Relaxed structures: MoReS2Te2

One point defect at a time was put into MoReS2Te2: Te-on-S antisite (next to 2 Mo and 1 Re); Mo vacancy; S-on-Re antisite. The perfect cell has 24 atoms. Its lattice was held, and the atoms relaxed.

A neutral Te-on-S antisite (next to 2 Mo and 1 Re) in MoReS2Te2 (Imm2), 24-atom cell, relaxed in r2SCAN (VASP):
24
Lattice="-7.0233 0 0 0 -7.3504 0 0 0 10.3123" pbc="T T T"
Mo -0.036 -5.907 0.955
Mo -0.036 -1.444 0.955
S -1.828 0 1.295
Te -5.299 -3.675 1.382
Te -1.792 -3.675 1.375
Te -4.94 0 1.485
Te -0.018 -5.433 3.822
Te -0.018 -1.917 3.822
S -3.508 -5.541 3.851
S -3.508 -1.809 3.851
Re -4.898 -3.675 4.151
Re -2.147 -3.675 4.16
Mo -3.52 -5.07 6.135
Mo -3.52 -2.281 6.135
S -5.376 -3.675 6.456
S -1.663 -3.675 6.464
Te -5.267 0 6.508
Te -1.784 0 6.534
Te -3.511 -5.573 8.961
S -0.002 -5.478 8.967
S -0.002 -1.872 8.967
Te -3.511 -1.778 8.961
Re -5.648 0 9.264
Re -1.377 0 9.294

A neutral Te-on-S antisite (next to 2 Mo and 1 Re) in MoReS2Te2 (Imm2), 24-atom cell, relaxed in PBEsol (VASP):
24
Lattice="-6.9661 0 0 0 -7.2301 0 0 0 10.1648" pbc="T T T"
Mo -0.037 -5.799 0.952
Mo -0.037 -1.431 0.952
Te -5.246 -3.615 1.341
Te -1.786 -3.615 1.335
S -1.83 0 1.302
Te -4.877 0 1.488
S -3.474 -5.479 3.777
Te -0.012 -5.361 3.772
Te -0.012 -1.869 3.772
S -3.474 -1.751 3.777
Re -4.857 -3.615 4.087
Re -2.122 -3.615 4.097
Mo -3.49 -5 6.056
Mo -3.49 -2.23 6.056
S -5.348 -3.615 6.382
S -1.634 -3.615 6.394
Te -5.228 0 6.396
Te -1.764 0 6.421
Te -3.489 -5.465 8.845
S -0.008 -5.361 8.821
S -0.008 -1.869 8.821
Te -3.489 -1.765 8.845
Re -5.605 0 9.13
Re -1.375 0 9.162

A neutral S-on-Re antisite in MoReS2Te2 (Imm2), 24-atom cell, relaxed in r2SCAN (VASP):
24
Lattice="-7.0233 0 0 0 -7.3504 0 0 0 10.3123" pbc="T T T"
Mo -0.023 -5.959 0.963
Mo -0.023 -1.392 0.963
Te -5.248 -3.675 1.117
S -5.189 0 1.308
S -1.883 0 1.293
Te -1.723 -3.675 1.45
S -5.542 -3.675 3.603
Te -0.098 -5.599 3.81
Te -0.098 -1.751 3.81
S -3.551 -5.396 3.96
S -3.551 -1.954 3.96
Re -2.059 -3.675 4.265
Mo -3.381 -5.053 6.24
Mo -3.381 -2.297 6.24
S -5.205 -3.675 6.452
S -1.519 -3.675 6.537
Te -1.685 0 6.549
Te -5.162 0 6.564
Te -3.481 -5.576 9.044
S -6.998 -5.486 8.973
S -6.998 -1.864 8.973
Te -3.481 -1.774 9.044
Re -5.627 0 9.31
Re -1.348 0 9.318

A neutral S-on-Re antisite in MoReS2Te2 (Imm2), 24-atom cell, relaxed in PBEsol (VASP):
24
Lattice="-6.9661 0 0 0 -7.2301 0 0 0 10.1648" pbc="T T T"
Mo -0.007 -5.848 0.965
Mo -0.007 -1.382 0.965
Te -5.191 -3.615 1.107
S -5.114 0 1.309
S -1.87 0 1.305
Te -1.691 -3.615 1.422
S -5.473 -3.615 3.615
Te -0.117 -5.555 3.772
Te -0.117 -1.675 3.772
S -3.584 -5.277 3.876
S -3.584 -1.953 3.876
Re -2.027 -3.615 4.199
Mo -3.348 -4.98 6.151
Mo -3.348 -2.25 6.151
S -5.191 -3.615 6.28
Te -5.126 0 6.442
Te -1.67 0 6.44
S -1.483 -3.615 6.464
S -6.935 -5.367 8.829
S -6.935 -1.863 8.829
Te -3.452 -5.47 8.921
Te -3.452 -1.76 8.921
Re -5.573 0 9.176
Re -1.333 0 9.189
